Relaxed structures from a DFT study of interstitial Cu in Si2ON2 (Cmc21)

They can include metastable forms and reference structures, such as a clean host or a free molecule. Learned potentials proposed many of the starting structures, and made any amorphous part.

A periodic cell (CuN32O16Si32, charge +2, atomic moments summing to 0.9 μB), relaxed in r2SCAN:
81
Lattice="8.8846 -5.5009 0 -8.8846 -5.5009 0 0 -5.5009 -9.712" pbc="T T T"
Si -2.903 -7.415 -9.707
Si 2.907 -7.42 -9.707
O 0.004 -15.362 -9.48
O -4.411 -12.569 -9.464
O 4.414 -12.57 -9.465
O 0.004 -9.788 -9.475
N -2.494 -14.437 -8.976
N 2.502 -14.443 -8.976
N -6.934 -11.693 -8.973
N -1.868 -11.692 -8.952
N 1.871 -11.698 -8.951
N 6.936 -11.686 -8.973
N -2.523 -8.932 -8.971
N 2.531 -8.938 -8.971
Si -1.584 -11.825 -7.273
Si 1.589 -11.831 -7.272
Si -6.012 -9.103 -7.308
Si -2.887 -9.066 -7.302
Si 2.892 -9.071 -7.3
Si 6.018 -9.097 -7.309
Si -1.566 -6.333 -7.3
Si 1.567 -6.337 -7.299
O 0 -6.673 -7.054
O -4.446 -9.418 -7.03
O 4.452 -9.413 -7.028
O 0.001 -12.172 -6.766
N -2.511 -13.077 -6.543
N 2.513 -13.083 -6.542
N -6.953 -10.323 -6.543
N -1.943 -10.305 -6.547
N 1.952 -10.313 -6.546
N 6.96 -10.317 -6.544
N -2.504 -7.564 -6.537
N 2.502 -7.57 -6.536
Si -1.591 -10.116 -4.892
Si 1.597 -10.121 -4.891
Si -5.938 -7.462 -4.891
Si 5.94 -7.458 -4.893
Si -2.843 -7.392 -4.865
Si 2.844 -7.398 -4.865
Si -1.563 -4.657 -4.874
Si 1.569 -4.661 -4.873
Cu -0.002 -12.46 -4.598
O 0.003 -9.897 -4.612
O -4.415 -7.042 -4.587
O 4.416 -7.045 -4.588
O 0.004 -4.191 -4.636
N -1.891 -11.729 -4.171
N 1.891 -11.736 -4.17
N -6.357 -8.937 -4.11
N -2.502 -8.921 -4.106
N 2.508 -8.927 -4.104
N 6.366 -8.931 -4.111
N -1.891 -6.171 -4.112
N 1.893 -6.176 -4.112
O 0.001 -12.249 -2.479
Si -2.855 -9.06 -2.424
Si 2.86 -9.064 -2.423
Si -7.257 -6.34 -2.421
Si -1.559 -6.316 -2.426
Si 1.562 -6.321 -2.426
Si 7.259 -6.334 -2.422
Si -2.89 -3.594 -2.429
Si 2.896 -3.599 -2.427
O -4.418 -9.414 -2.18
O 4.425 -9.412 -2.183
O 0.001 -6.639 -2.152
N -1.908 -10.322 -1.701
N 1.916 -10.328 -1.7
N -6.365 -7.574 -1.68
N -2.484 -7.56 -1.678
N 2.484 -7.566 -1.676
N 6.366 -7.567 -1.681
N -1.948 -4.811 -1.673
N 1.955 -4.818 -1.672
Si -2.841 -7.413 -0.002
Si 2.845 -7.419 -0.001
Si -7.311 -4.681 -0.003
Si -1.559 -4.653 -0.002
Si 1.566 -4.658 -0.001
Si 7.317 -4.676 -0.004

A periodic cell (CuN32O16Si32, charge +1), relaxed in r2SCAN:
81
Lattice="8.8846 -5.5009 0 -8.8846 -5.5009 0 0 -5.5009 -9.712" pbc="T T T"
Si -2.891 -12.954 -9.687
Si 2.866 -12.931 -9.66
Si -7.327 -10.194 -9.69
Si -1.586 -10.205 -9.688
Si 1.548 -10.185 -9.685
Si 7.314 -10.189 -9.686
Si -2.881 -7.438 -9.661
Si 2.862 -7.445 -9.689
O -0.006 -15.352 -9.434
O -4.456 -12.627 -9.422
O 4.436 -12.601 -9.377
O -0.022 -9.866 -9.433
N 2.488 -14.449 -8.951
N -2.516 -8.958 -8.952
N -2.516 -14.465 -8.939
N -6.953 -11.704 -8.946
N -1.959 -11.715 -8.945
N 1.917 -11.703 -8.943
N 6.956 -11.711 -8.944
N 2.48 -8.953 -8.937
Si -1.591 -11.857 -7.269
Si 1.549 -11.851 -7.262
Si -6.028 -9.096 -7.27
Si -2.884 -9.103 -7.27
Si 2.859 -9.103 -7.265
Si 5.996 -9.112 -7.265
Si -1.57 -6.355 -7.261
Si 1.566 -6.348 -7.269
O -0.022 -12.186 -7.018
O -4.457 -9.427 -7.035
O 4.426 -9.441 -7.019
O -0.001 -6.686 -7.013
N -2.531 -13.093 -6.512
N 2.486 -13.087 -6.516
N -6.957 -10.335 -6.519
N -1.959 -10.344 -6.518
N 1.924 -10.338 -6.513
N 6.93 -10.346 -6.51
N -2.507 -7.593 -6.516
N 2.51 -7.581 -6.513
Si -1.579 -10.187 -4.851
Si 1.549 -4.679 -4.85
Si 1.558 -10.194 -4.841
Si -6.024 -7.437 -4.843
Si -2.881 -7.444 -4.843
Si 2.843 -7.437 -4.841
Si 6.014 -7.445 -4.841
Si -1.586 -4.696 -4.838
O -0.011 -9.864 -4.585
O -4.451 -7.12 -4.587
O -0.019 -4.351 -4.587
O 4.427 -7.074 -4.522
N -1.944 -11.704 -4.088
N 1.933 -11.701 -4.079
N -6.4 -8.95 -4.09
N -2.511 -8.958 -4.087
N 6.362 -8.956 -4.08
N 2.487 -8.946 -4.084
N -1.95 -6.208 -4.08
N 1.914 -6.196 -4.088
Si -2.877 -9.116 -2.42
Si 2.863 -9.12 -2.42
Si -7.319 -6.359 -2.408
Si -1.588 -6.367 -2.407
Si 1.538 -6.333 -2.415
Si 7.322 -6.339 -2.418
Si -2.896 -3.631 -2.414
Si 2.853 -3.612 -2.421
Cu 4.437 -6.51 -2.321
O 4.428 -4.108 -2.21
O -4.461 -3.988 -2.162
O -0.012 -6.725 -2.137
O -0.01 -1.221 -2.143
N -1.928 -10.335 -1.655
N 1.905 -10.327 -1.661
N -6.351 -7.591 -1.665
N -2.558 -7.596 -1.664
N 2.62 -7.522 -1.69
N 6.248 -7.53 -1.688
N -1.933 -4.836 -1.658
N 1.903 -4.827 -1.654

A periodic cell (CuN32O16Si32, atomic moments summing to 0.5 μB), relaxed in r2SCAN:
81
Lattice="8.8846 -5.5009 0 -8.8846 -5.5009 0 0 -5.5009 -9.712" pbc="T T T"
O -4.431 -12.639 -9.61
O 0 -15.375 -9.5
O 4.434 -12.609 -9.498
O -0.006 -9.865 -9.5
N -2.497 -14.468 -8.99
N 2.502 -14.462 -8.98
N -6.957 -11.73 -9.003
N -1.936 -11.726 -9.002
N 1.928 -11.711 -8.981
N 6.942 -11.717 -8.986
N -2.523 -8.969 -8.983
N 2.497 -8.964 -8.988
Cu -4.45 -11.709 -7.436
Si -1.596 -11.854 -7.317
Si 1.538 -11.855 -7.309
Si -6.036 -9.085 -7.299
Si -2.876 -9.09 -7.302
Si 2.855 -9.12 -7.311
Si 6.01 -9.121 -7.314
Si -1.559 -6.356 -7.313
Si 1.581 -6.354 -7.318
O -0.03 -12.179 -7.071
O 4.433 -9.441 -7.071
O 0.011 -6.668 -7.075
O -4.456 -9.214 -6.957
N -6.959 -10.337 -6.559
N -1.943 -10.338 -6.558
N 1.926 -10.35 -6.554
N 6.94 -10.349 -6.557
N -2.453 -7.593 -6.55
N -2.497 -13.114 -6.543
N 2.43 -13.093 -6.544
N 2.462 -7.622 -6.537
Si -1.581 -10.202 -4.883
Si 1.56 -10.207 -4.879
Si 2.855 -7.466 -4.867
Si 6.008 -7.464 -4.867
Si -6.024 -7.448 -4.89
Si -2.873 -7.448 -4.894
Si -1.574 -4.705 -4.884
Si 1.567 -4.7 -4.883
O -4.448 -7.115 -4.666
O -0.011 -9.886 -4.619
O 4.433 -7.17 -4.598
O -0.004 -4.38 -4.63
N -1.958 -11.714 -4.128
N 1.94 -11.712 -4.126
N -6.387 -8.962 -4.136
N -2.511 -8.963 -4.139
N 2.482 -8.971 -4.119
N 6.389 -8.97 -4.121
N -1.949 -6.21 -4.13
N 1.944 -6.21 -4.128
Si -2.871 -9.113 -2.469
Si -7.326 -6.357 -2.46
Si -1.566 -6.357 -2.466
Si 1.576 -6.358 -2.455
Si 7.302 -6.362 -2.455
Si -2.875 -3.615 -2.451
Si 2.868 -3.611 -2.467
Si 2.865 -9.114 -2.45
O -0.011 -12.181 -2.214
O -4.444 -9.428 -2.218
O 4.437 -9.438 -2.207
O 0.004 -6.678 -2.216
N -1.952 -10.354 -1.704
N 1.943 -10.354 -1.698
N -6.406 -7.609 -1.716
N -2.47 -7.613 -1.718
N 2.492 -7.603 -1.697
N 6.382 -7.606 -1.698
N -1.949 -4.855 -1.699
N 1.948 -4.85 -1.703
Si -2.84 -7.469 -0.059
Si 2.859 -1.963 -0.054
Si 2.863 -7.448 -0.023
Si -7.311 -4.703 -0.027
Si -1.578 -4.7 -0.027
Si 1.566 -4.7 -0.033
Si 7.313 -4.71 -0.034
Si -2.881 -1.951 -0.026

A periodic cell (CuN32O16Si32, charge -1), relaxed in r2SCAN:
81
Lattice="8.8846 -5.5009 0 -8.8846 -5.5009 0 0 -5.5009 -9.712" pbc="T T T"
O -0.017 -15.386 -9.487
O 4.417 -12.656 -9.486
O -4.45 -12.622 -9.501
O -0.003 -9.859 -9.492
N 2.469 -14.46 -8.975
N -2.505 -14.44 -8.971
N -6.92 -11.686 -8.954
N -1.961 -11.699 -8.97
N 1.933 -11.716 -8.972
N 2.491 -8.959 -8.978
N -2.471 -8.933 -8.963
N 6.867 -11.661 -8.946
Cu -0.067 -7.99 -8.447
Si -1.594 -11.863 -7.291
Si 1.569 -11.878 -7.293
Si -6.035 -9.158 -7.302
Si -2.871 -9.085 -7.281
Si 2.85 -9.097 -7.287
Si 6.008 -9.137 -7.296
Si 1.31 -6.492 -7.26
Si -1.362 -6.46 -7.245
O -0.015 -12.184 -7.075
O -4.442 -9.432 -7.103
O 4.422 -9.426 -7.073
N -6.949 -10.385 -6.572
N 6.928 -10.361 -6.566
N -2.518 -13.102 -6.545
N 2.488 -13.122 -6.549
N 1.94 -10.367 -6.546
N -1.957 -10.349 -6.539
N -2.514 -7.594 -6.524
N 2.467 -7.613 -6.531
O -0.019 -6.339 -6.205
Si -1.587 -10.196 -4.867
Si 1.566 -10.209 -4.873
Si -6.03 -7.476 -4.874
Si 5.997 -7.46 -4.871
Si -2.88 -7.433 -4.869
Si 2.846 -7.447 -4.878
Si -1.547 -4.703 -4.907
Si 1.519 -4.722 -4.917
O -0.009 -9.891 -4.625
O -4.46 -7.135 -4.611
O 4.424 -7.134 -4.62
O -0.011 -4.266 -4.532
N -1.969 -11.706 -4.114
N 1.931 -11.723 -4.119
N -6.394 -8.985 -4.132
N -2.503 -8.95 -4.109
N 2.485 -8.966 -4.112
N 6.372 -8.966 -4.124
N -1.976 -6.188 -4.101
N 1.939 -6.206 -4.105
Si 1.563 -6.356 -2.452
Si -2.883 -3.593 -2.456
Si 2.857 -3.605 -2.463
Si -2.877 -9.098 -2.441
Si 2.852 -9.112 -2.444
Si -7.325 -6.36 -2.443
Si -1.588 -6.345 -2.45
Si 7.293 -6.347 -2.441
O -0.018 -12.179 -2.199
O -4.452 -9.417 -2.197
O 4.429 -9.426 -2.195
O -0.014 -6.66 -2.185
N 1.93 -10.351 -1.689
N -1.956 -10.337 -1.687
N -6.407 -7.604 -1.687
N -2.504 -7.588 -1.686
N 2.477 -7.602 -1.688
N 6.37 -7.589 -1.683
N 1.949 -4.852 -1.688
N -1.963 -4.836 -1.685
Si 2.847 -7.469 -0.015
Si -2.881 -7.447 -0.014
Si -7.322 -4.717 -0.002
Si -1.608 -4.704 -0.023
Si 1.599 -4.715 -0.023
Si 7.286 -4.699 0.001
Si -2.884 -1.909 0
Si 2.853 -1.922 -0.007

A periodic cell (CuN32O16Si32, charge -3), relaxed in r2SCAN:
81
Lattice="8.8846 -5.5009 0 -8.8846 -5.5009 0 0 -5.5009 -9.712" pbc="T T T"
Si -1.581 -10.325 -9.68
Si -2.819 -7.544 -9.697
O -0.013 -9.886 -9.593
O -0.036 -15.414 -9.541
O 4.49 -12.685 -9.52
O -4.427 -12.636 -9.522
N 2.443 -14.368 -8.986
N -6.899 -11.628 -8.976
N 2.085 -11.593 -8.971
N 6.345 -9.031 -8.986
N 2.422 -8.858 -8.956
N -1.921 -6.278 -8.958
N -1.871 -11.847 -8.948
N -2.484 -9.052 -8.936
Si 1.671 -11.675 -7.306
Si -2.858 -9.224 -7.257
Si 6.005 -9.141 -7.276
Si -6.061 -9.036 -7.297
Si 2.909 -9.007 -7.298
Si -1.572 -6.388 -7.265
Si 1.607 -6.262 -7.288
Si -1.345 -12.247 -7.25
O 0.107 -11.411 -7.195
O 4.424 -9.517 -7.218
O -4.481 -9.331 -7.095
O 0.034 -6.663 -7.087
N 2.474 -13.001 -6.557
N -6.957 -10.269 -6.55
N -2.084 -10.516 -6.506
N 6.852 -10.426 -6.509
N 2.121 -10.244 -6.462
N -2.434 -7.685 -6.531
N 6.048 -7.582 -6.54
N 2.565 -7.495 -6.538
Cu -0.252 -14.247 -6.379
Si -1.618 -10.278 -4.913
Si 1.567 -10.129 -4.867
Si -2.832 -7.469 -4.87
Si 5.911 -7.49 -4.852
Si -6.034 -7.408 -4.878
Si 2.807 -7.327 -4.835
Si -1.317 -4.616 -4.776
Si 1.15 -4.508 -4.819
O -0.032 -9.918 -4.662
O -4.433 -7.177 -4.653
O 4.371 -7.103 -4.43
N 1.825 -6.108 -4.161
N -1.976 -11.772 -4.101
N 1.995 -11.623 -4.103
N -2.49 -9.001 -4.116
N 6.35 -8.995 -4.102
N -6.521 -8.87 -4.126
N 2.399 -8.849 -4.089
N -1.898 -6.237 -4.129
O -0.068 -4.53 -3.567
Si -2.89 -9.134 -2.462
Si -1.561 -6.378 -2.451
Si 1.489 -6.256 -2.48
Si 2.816 -3.547 -2.488
Si 2.839 -9.005 -2.446
Si 7.294 -6.4 -2.445
Si -7.303 -6.283 -2.45
Si -2.872 -3.656 -2.434
O -4.488 -9.384 -2.278
O 0.009 -12.108 -2.212
O 4.405 -9.359 -2.202
O -0.012 -6.752 -2.07
N -2.032 -10.414 -1.677
N 1.939 -10.273 -1.688
N -2.489 -7.652 -1.699
N 6.46 -7.675 -1.651
N -6.393 -7.531 -1.692
N 2.492 -7.491 -1.707
N 1.968 -4.792 -1.682
N -2.071 -4.945 -1.624
Si -2.843 -7.5 -0.015
Si 2.893 -7.38 -0.042
Si 7.268 -4.756 -0.013
Si -7.326 -4.634 -0.019
Si 1.577 -4.637 -0.031
Si 2.87 -1.889 -0.023

A periodic cell (CuN32O16Si32, charge -3), relaxed in r2SCAN:
81
Lattice="8.8846 -5.5009 0 -8.8846 -5.5009 0 0 -5.5009 -9.712" pbc="T T T"
O -0.028 -15.381 -9.483
O -4.446 -12.619 -9.523
O -0.024 -9.85 -9.545
O 4.415 -12.495 -9.404
N -2.506 -14.44 -8.978
N 2.445 -14.398 -8.96
N -6.928 -11.666 -8.959
N -1.96 -11.684 -8.983
N 1.924 -11.671 -8.998
N 6.914 -11.714 -8.987
N -2.51 -8.925 -8.97
N 2.467 -8.907 -8.982
Si -1.59 -11.797 -7.294
Si 1.556 -11.774 -7.31
Si -2.847 -9.107 -7.288
Si 2.819 -9.087 -7.286
Si 5.995 -9.063 -7.304
Si -6.025 -9.041 -7.312
Si -1.594 -6.327 -7.323
Si 1.577 -6.313 -7.299
O -0.013 -12.184 -7.107
O -4.453 -9.358 -7.066
O 4.418 -9.381 -7.084
O -0.008 -6.61 -7.071
N -2.516 -13.06 -6.56
N 2.482 -13.04 -6.559
N -6.936 -10.297 -6.555
N 6.915 -10.317 -6.557
N -2.487 -7.572 -6.553
N -1.951 -10.326 -6.539
N 1.912 -10.302 -6.542
N 2.488 -7.549 -6.549
Si -2.812 -7.467 -4.88
Si 2.828 -7.452 -4.856
Si -6.06 -7.382 -4.892
Si 6.031 -7.4 -4.865
Si 1.576 -4.651 -4.885
Si -1.594 -4.635 -4.874
Si -1.168 -10.149 -4.788
Si 1.151 -10.073 -4.78
O -0.002 -4.348 -4.672
O 4.423 -7.153 -4.62
O -4.429 -7.1 -4.642
N -1.9 -11.683 -4.146
N 1.923 -11.649 -4.14
N -6.403 -8.899 -4.138
N -2.379 -8.934 -4.133
N 2.312 -8.875 -4.108
N 6.418 -8.896 -4.12
N -1.946 -6.171 -4.138
N 1.964 -6.137 -4.128
Cu -4.61 -5.172 -3.64
O 0.008 -10.082 -3.438
Si -2.819 -9.105 -2.486
Si 7.311 -6.379 -2.465
Si -7.414 -6.257 -2.469
Si 1.578 -6.324 -2.459
Si 2.865 -3.534 -2.461
Si 3.007 -9.167 -2.422
Si -1.599 -6.303 -2.45
Si -3.179 -3.706 -2.438
O -4.429 -9.343 -2.301
O -0.014 -6.561 -2.231
O -0.026 -1.307 -2.087
N -2.026 -10.38 -1.664
N -2.461 -7.597 -1.697
N 2.456 -7.567 -1.713
N 6.326 -7.599 -1.746
N -6.406 -7.534 -1.717
N -2.025 -4.833 -1.687
N 1.968 -4.798 -1.705
N 1.966 -10.339 -1.636
O 4.374 -9.073 -1.378
Si 2.874 -7.416 -0.059
Si -2.938 -1.949 -0.081
Si -2.863 -7.429 -0.034
Si -7.321 -4.66 -0.014
Si -1.614 -4.663 -0.039
Si 1.561 -4.662 -0.034
Si 7.278 -4.709 -0.026
Si 2.849 -1.904 -0.047

A periodic cell (CuN64O32Si64, charge +1), relaxed in r2SCAN:
161
Lattice="-8.8846 0 9.712 8.8846 0 9.712 -8.8846 11.0019 0" pbc="T T T"
N -6.39 7.565 0.753
Si -1.558 4.678 2.434
Si -6.014 7.421 2.426
Si -7.306 10.173 2.427
Si -2.869 1.918 2.466
O -4.443 7.088 2.669
O -8.878 9.843 2.677
N -1.924 0.685 3.181
N 1.943 0.683 3.181
N -2.491 3.433 3.176
N -6.946 6.184 3.182
N -6.378 8.933 3.18
Si -1.562 0.831 4.865
Si 1.577 0.826 4.852
Si -6.017 3.583 4.857
Si -2.868 3.582 4.857
Si -7.314 6.33 4.857
Si -1.57 6.33 4.857
Si -11.756 9.082 4.86
Si -6.011 9.077 4.853
O 0.008 1.161 5.11
O -4.442 3.904 5.086
O -8.885 6.657 5.105
O -4.442 9.406 5.107
N -6.387 2.071 5.608
N -2.498 2.071 5.608
N 2.516 2.065 5.609
N -6.943 4.819 5.61
N -1.942 4.819 5.611
N -6.383 7.568 5.609
N -2.501 7.568 5.609
N -10.824 10.323 5.612
N -6.944 10.317 5.607
Si -6.015 1.923 7.284
Si -2.871 1.922 7.284
Si 2.852 1.925 7.277
Si -7.312 4.673 7.285
Si -1.573 4.672 7.285
Si 1.566 4.68 7.281
Si -11.756 7.424 7.287
Si -6.014 7.42 7.281
Si -2.871 7.42 7.281
Si -10.459 10.174 7.287
Si -7.319 10.162 7.274
Si -1.567 10.162 7.274
O -4.443 1.59 7.525
O -8.885 4.343 7.533
O -0.001 4.343 7.533
O -4.443 7.1 7.533
O -8.886 9.845 7.534
O 4.442 1.562 7.601
N -6.952 0.688 8.041
N -1.933 0.687 8.041
N 1.936 0.678 8.035
N -6.382 3.434 8.037
N -2.503 3.433 8.037
N 2.503 3.433 8.037
N -10.823 6.183 8.043
N -6.942 6.184 8.038
N -1.944 6.184 8.038
N 1.938 6.184 8.043
N -11.387 8.935 8.04
N -6.383 8.935 8.036
N -2.502 8.934 8.036
Si -7.313 0.837 9.716
Si -1.572 0.836 9.716
Si 1.555 0.814 9.705
Si 7.33 0.813 9.705
Si -11.759 3.61 9.704
Si -6.013 3.583 9.71
Si -2.872 3.582 9.711
Si 2.874 3.611 9.703
Si -10.441 6.333 9.713
Si -7.3 6.333 9.713
Si -1.585 6.333 9.713
Si 1.556 6.333 9.713
Si -14.9 9.079 9.714
Si -11.754 9.079 9.714
Si -6.017 9.083 9.705
Si -2.868 9.082 9.706
Cu 4.442 1.132 9.761
O -4.442 9.514 9.933
O -8.893 1.192 9.976
O 0.008 1.192 9.976
O -4.442 3.905 9.957
O 4.442 3.969 9.959
O -8.871 6.665 9.964
O -0.014 6.666 9.964
O -13.327 9.401 9.968
N 2.616 2.017 10.439
N 6.268 2.016 10.44
N -6.385 2.074 10.467
N -2.5 2.073 10.467
N -10.802 4.805 10.465
N -6.936 4.824 10.468
N -1.949 4.824 10.468
N 1.917 4.805 10.465
N -11.38 7.564 10.466
N -6.357 7.575 10.463
N -2.528 7.574 10.463
N -15.836 10.322 10.462
N -10.818 10.322 10.462
N -6.955 10.316 10.466
N -1.929 10.316 10.466
Si -6.013 1.925 12.139
Si -2.873 1.924 12.139
Si -7.305 4.677 12.142
Si -1.58 4.677 12.142
Si 1.557 4.679 12.146
Si -11.756 7.421 12.138
Si -6.011 7.428 12.146
Si -2.874 7.427 12.146
Si -10.464 10.173 12.139
Si -7.324 10.168 12.146
Si -1.561 10.168 12.146
Si 2.869 1.919 12.178
O -4.443 1.595 12.385
O -8.876 4.345 12.393
O -0.009 4.345 12.393
O -4.443 7.104 12.401
O -8.892 9.843 12.389
O 4.442 1.592 12.453
N -1.944 0.683 12.893
N 1.923 0.685 12.893
N -6.379 3.436 12.896
N -2.506 3.435 12.896
N 2.491 3.434 12.888
N -10.824 6.183 12.894
N -6.943 6.19 12.895
N -1.942 6.19 12.894
N -11.391 8.933 12.892
N -6.384 8.941 12.896
N -2.501 8.94 12.896
Si -1.577 0.826 14.564
Si 1.562 0.831 14.577
Si -6.011 3.586 14.567
Si -2.874 3.586 14.567
Si -7.312 6.334 14.569
Si -1.572 6.334 14.569
Si -11.758 9.077 14.566
Si -6.014 9.083 14.572
O -0.009 1.161 14.822
O -4.442 3.912 14.828
O -8.884 6.657 14.817
O -4.442 9.413 14.815
N -2.516 2.065 15.321
N -6.944 4.82 15.323
N -1.942 4.82 15.322
N -6.384 7.572 15.325
N -2.501 7.572 15.325
N -10.826 10.317 15.319
N -6.946 10.323 15.324
Si -2.853 1.925 16.99
Si -1.567 4.68 16.993
Si -6.014 7.424 16.999
Si -7.31 10.175 16.999
O -4.443 7.094 17.246
O -8.883 9.846 17.246
N -1.937 0.678 17.747
N -2.503 3.432 17.75
N -6.382 8.936 17.752

A periodic cell (CuN64O32Si64, charge -3), relaxed in r2SCAN:
161
Lattice="-8.8846 0 9.712 8.8846 0 9.712 -8.8846 11.0019 0" pbc="T T T"
N -6.418 7.581 0.745
Cu -0.065 1.706 1.81
Si -2.928 1.857 2.404
Si -6.049 7.47 2.42
Si -7.378 10.229 2.37
O -4.499 7.147 2.654
O -8.884 9.755 2.798
N -2.485 3.347 3.144
N -2.03 0.604 3.197
N 1.96 0.698 3.198
N -6.975 6.207 3.182
N -6.411 8.983 3.166
Si -1.612 0.801 4.847
Si -2.829 3.587 4.782
Si -1.585 6.305 4.762
Si -2.878 9.038 4.849
Si -11.738 9.051 4.848
Si -6.027 9.094 4.833
Si 1.554 0.826 4.853
Si -5.99 3.571 4.87
Si -7.312 6.33 4.862
O -0.028 1.112 5.069
O -4.416 3.883 5.074
O -8.889 6.618 5.126
O -4.456 9.384 5.122
N -6.388 2.069 5.628
N -2.486 2.065 5.604
N 2.431 2.091 5.618
N -6.909 4.828 5.618
N -1.922 4.796 5.599
N -2.49 7.549 5.623
N -6.41 7.588 5.613
N -10.838 10.295 5.627
N -6.938 10.332 5.623
Si -6.021 1.891 7.324
Si -2.854 1.922 7.267
Si 2.82 1.934 7.283
Si -7.31 4.669 7.29
Si -1.572 4.657 7.256
Si 1.567 4.682 7.282
Si -11.74 7.375 7.315
Si -6.018 7.427 7.283
Si -2.865 7.394 7.267
Si -10.471 10.145 7.295
Si -7.32 10.173 7.288
Si -1.597 10.157 7.287
O -4.422 1.643 7.512
O 4.376 1.597 7.48
O 0.003 4.344 7.533
O -8.885 4.359 7.502
O -4.452 7.088 7.523
O -8.889 9.83 7.529
N -1.948 0.661 8.04
N 1.898 0.691 8.045
N -6.382 3.437 8.042
N -2.462 3.41 8.046
N -1.968 6.14 8.04
N -6.946 6.189 8.048
N 1.943 6.18 8.041
N -6.381 8.943 8.045
N -2.474 8.871 8.035
N -6.82 0.621 8.092
N 6.755 0.561 8.065
N 2.475 3.437 8.05
N -10.85 6.125 8.092
N -11.375 8.895 8.052
O -8.936 1.519 8.925
Si -1.594 0.793 9.717
Si 1.557 0.835 9.723
Si 7.488 0.871 9.718
Si 6.009 3.513 9.696
Si -6.023 3.568 9.718
Si -2.868 3.558 9.706
Si 2.875 3.595 9.717
Si -7.318 6.336 9.728
Si -1.587 6.3 9.702
Si 1.569 6.335 9.71
Si -11.758 9.007 9.732
Si -14.915 9.1 9.699
Si -5.997 9.088 9.718
Si -2.836 9.073 9.695
Si -7.593 0.896 9.769
Si -10.455 6.213 9.809
O -4.436 3.905 9.941
O 4.443 3.944 9.935
O -0.013 6.618 9.942
O -13.327 9.376 9.943
O -0.02 1.135 9.976
O -8.886 6.655 9.965
O -4.421 9.396 9.95
N 6.229 1.958 10.409
N -10.674 4.624 10.425
N -15.874 10.308 10.421
N -1.86 10.267 10.424
N -2.508 2.047 10.47
N -6.387 2.07 10.456
N 2.477 2.085 10.474
N -6.914 4.839 10.488
N -1.943 4.792 10.477
N 1.938 4.826 10.475
N -11.414 7.497 10.476
N -2.496 7.542 10.459
N -6.381 7.585 10.477
N -10.833 10.282 10.462
N -6.932 10.331 10.474
Si -9.928 3.759 11.854
Si -6.017 1.936 12.117
Si -2.87 1.905 12.147
Si -1.577 4.652 12.15
Si 1.571 4.688 12.15
Si -2.83 7.424 12.135
Si -5.972 7.457 12.148
Si -10.483 10.146 12.145
Si -7.329 10.178 12.148
Si -1.524 10.167 12.1
Si 2.832 1.928 12.154
Si -7.247 4.734 12.178
Si -11.769 7.366 12.18
O -4.443 1.588 12.385
O 4.382 1.552 12.418
O -0.001 4.33 12.385
O -4.404 7.128 12.369
O -8.897 9.82 12.371
O -8.809 4.721 12.591
N -1.923 0.678 12.887
N 1.883 0.698 12.899
N -2.506 3.416 12.908
N 2.49 3.444 12.907
N -6.343 3.451 12.898
N -10.909 6.212 12.917
N -6.814 6.215 12.937
N -1.937 6.161 12.906
N -2.464 8.915 12.891
N -11.456 8.963 12.875
N -6.365 8.964 12.898
Si -1.582 0.792 14.576
Si 1.561 0.833 14.592
Si -2.874 3.54 14.592
Si -6.021 3.584 14.575
Si -7.322 6.344 14.57
Si -1.577 6.294 14.587
Si -6.012 9.084 14.582
O -0.015 1.147 14.832
O -4.446 3.875 14.842
O -8.884 6.653 14.827
O -4.428 9.379 14.807
N -2.532 2.017 15.317
N -6.931 4.832 15.33
N -1.95 4.786 15.337
N -2.494 7.54 15.34
N -6.386 7.576 15.331
N -10.825 10.28 15.305
N -6.935 10.324 15.326
Si -2.908 1.842 17.006
Si -1.59 4.627 17.027
Si -6.013 7.422 16.997
Si -7.296 10.199 17.024
O -4.442 7.074 17.234
O -8.886 9.88 17.221
N -2.538 3.372 17.718
N -6.389 8.913 17.74
